Relaxed structures: Na3Sc3Ga2N6

Biaxial strain was applied to Na3Sc3Ga2N6 in the (0001) plane. Positive strain is tensile. The atoms and the rest of the lattice relaxed, so that the only stress is the imposed one.

Na3Sc3Ga2N6 (P-6), -0.8% biaxial strain in the (0001) plane, relaxed in r2SCAN (VASP):
{"group": "P-6", "cell": {"a": 6.848, "c": 4.541}, "sites": [["Ga", "1a", 0, 0, 0], ["Ga", "1d", "1/3", "2/3", 0.5], ["N", "3j", 0.2851, 0.0289, 0], ["N", "3k", 0.0347, 0.6183, 0.5], ["Na", "3j", 0.0232, 0.614, 0], ["Sc", "3k", 0.3348, 0.0646, 0.5]]}

Na3Sc3Ga2N6 (P-6), -0.8% biaxial strain in the (0001) plane, relaxed in PBEsol (VASP):
{"group": "P-6", "cell": {"a": 6.813, "c": 4.526}, "sites": [["Ga", "1a", 0, 0, 0], ["Ga", "1d", "1/3", "2/3", 0.5], ["N", "3j", 0.2854, 0.0281, 0], ["N", "3k", 0.0333, 0.6181, 0.5], ["Na", "3j", 0.0216, 0.6124, 0], ["Sc", "3k", 0.3337, 0.0645, 0.5]]}

Na3Sc3Ga2N6 (P-6), +0.8% biaxial strain in the (0001) plane, relaxed in r2SCAN (VASP):
{"group": "P-6", "cell": {"a": 6.958, "c": 4.508}, "sites": [["Ga", "1a", 0, 0, 0], ["Ga", "1d", "1/3", "2/3", 0.5], ["N", "3j", 0.282, 0.0297, 0], ["N", "3k", 0.0348, 0.6113, 0.5], ["Na", "3j", 0.022, 0.6137, 0], ["Sc", "3k", 0.3359, 0.065, 0.5]]}

Na3Sc3Ga2N6 (P-6), +0.8% biaxial strain in the (0001) plane, relaxed in PBEsol (VASP):
{"group": "P-6", "cell": {"a": 6.923, "c": 4.494}, "sites": [["Ga", "1a", 0, 0, 0], ["Ga", "1d", "1/3", "2/3", 0.5], ["N", "3j", 0.2825, 0.0293, 0], ["N", "3k", 0.0331, 0.6107, 0.5], ["Na", "3j", 0.0217, 0.6123, 0], ["Sc", "3k", 0.3353, 0.0659, 0.5]]}

Na3Sc3Ga2N6 (P-6), +1.6% biaxial strain in the (0001) plane, relaxed in r2SCAN (VASP):
{"group": "P-6", "cell": {"a": 7.013, "c": 4.492}, "sites": [["Ga", "1a", 0, 0, 0], ["Ga", "1d", "1/3", "2/3", 0.5], ["N", "3j", 0.2804, 0.0301, 0], ["N", "3k", 0.0353, 0.6082, 0.5], ["Na", "3j", 0.0213, 0.6136, 0], ["Sc", "3k", 0.3362, 0.0645, 0.5]]}

Na3Sc3Ga2N6 (P-6), +1.6% biaxial strain in the (0001) plane, relaxed in PBEsol (VASP):
{"group": "P-6", "cell": {"a": 6.978, "c": 4.478}, "sites": [["Ga", "1a", 0, 0, 0], ["Ga", "1d", "1/3", "2/3", 0.5], ["N", "3j", 0.2811, 0.03, 0], ["N", "3k", 0.0333, 0.6072, 0.5], ["Na", "3j", 0.0219, 0.6126, 0], ["Sc", "3k", 0.3359, 0.0662, 0.5]]}

Na3Sc3Ga2N6 (P-6), +1.6% biaxial strain in the (0001) plane, other dimensions held, relaxed in r2SCAN (VASP):
{"group": "P-6", "cell": {"a": 7.013, "c": 4.525}, "sites": [["Ga", "1a", 0, 0, 0], ["Ga", "1d", "1/3", "2/3", 0.5], ["N", "3j", 0.2805, 0.0299, 0], ["N", "3k", 0.0351, 0.608, 0.5], ["Na", "3j", 0.0204, 0.6127, 0], ["Sc", "3k", 0.3358, 0.0641, 0.5]]}

Na3Sc3Ga2N6 (P-6), +1.6% biaxial strain in the (0001) plane, other dimensions held, relaxed in PBEsol (VASP):
{"group": "P-6", "cell": {"a": 6.978, "c": 4.51}, "sites": [["Ga", "1a", 0, 0, 0], ["Ga", "1d", "1/3", "2/3", 0.5], ["N", "3j", 0.2813, 0.03, 0], ["N", "3k", 0.033, 0.607, 0.5], ["Na", "3j", 0.0216, 0.6121, 0], ["Sc", "3k", 0.3357, 0.0661, 0.5]]}
